Crystal record: Mg2GeHgO4 (R3m)

This crystal was modelled from Mg2CdZnO4 (R3m; itself made from ZnO by substitution) by replacing Cd by Ge, then replacing Zn by Hg.

How was it computed?
PBE: plane-wave DFT (our DFT code), gave the structure
SevenNet-l3i5: machine-learned potential, relaxed for itself

Computing times, on virtual CPUs of a shared Intel Xeon (Granite Rapids) server
Method | k-points | One run
PBE (our DFT code) | 13×13×13 | 2.6 min on 2 CPUs
LAK (VASP) | 13×13×13 | not given
HSE06 (our DFT code) | 7×7×7 | 2.3 min on 4 CPUs
SevenNet-l3i5 | n/a | under 1 s on 1 CPU
One run is the wall time to compute the 8-atom cell from scratch, at fixed geometry with those k-points, plus any analysis of its bands, orbitals and charges, which differs between methods.

An atom moved by 2.0 Å as the cell relaxed, so its bonds may not be those that it was built with. The cell's proportions changed by 30% as it relaxed. A machine-learned potential finds that this structure, once disturbed, distorts and gains at least 106 meV per atom. The density of states is a broadened average over interpolated bands, and can be 20% or more from the value at the Fermi level itself.

Where are the atoms?
The crystal is trigonal (R3m). Its primitive cell in JSON:
{"lattice_angstrom": [[-3.1179, 0.0, 0.0], [1.5589, -2.7002, 0.0], [1.5589, 0.9001, 13.59]], "species": ["O", "O", "O", "O", "Mg", "Mg", "Hg", "Ge"], "fractional": [[0.1804, 0.5902, 0.7706], [0.7229, 0.8615, 0.5844], [0.2627, 0.1314, 0.3941], [0.8335, 0.4168, 0.2503], [0.4805, 0.2403, 0.7208], [0.0212, 0.5106, 0.5318], [0.9572, 0.9786, 0.9358], [0.5415, 0.7708, 0.3123]]}

What does the calculation predict?
Formation energy (eV/atom): PBE gives −1.595
Volume per atom (Å³): PBE gives 14.30, SevenNet-l3i5 gives 13.04
Density of states at E_F (states/eV per atom): PBE gives 0.18

It has no band gap in PBE, and the states at the Fermi level are mainly O p, Hg s and Ge s. Local-orbital PBE in the program CP2K has no result, as it failed a test of convergence.

What is known of its stability?
At 0 K, SevenNet-l3i5 finds a vibration that is very soft or unstable.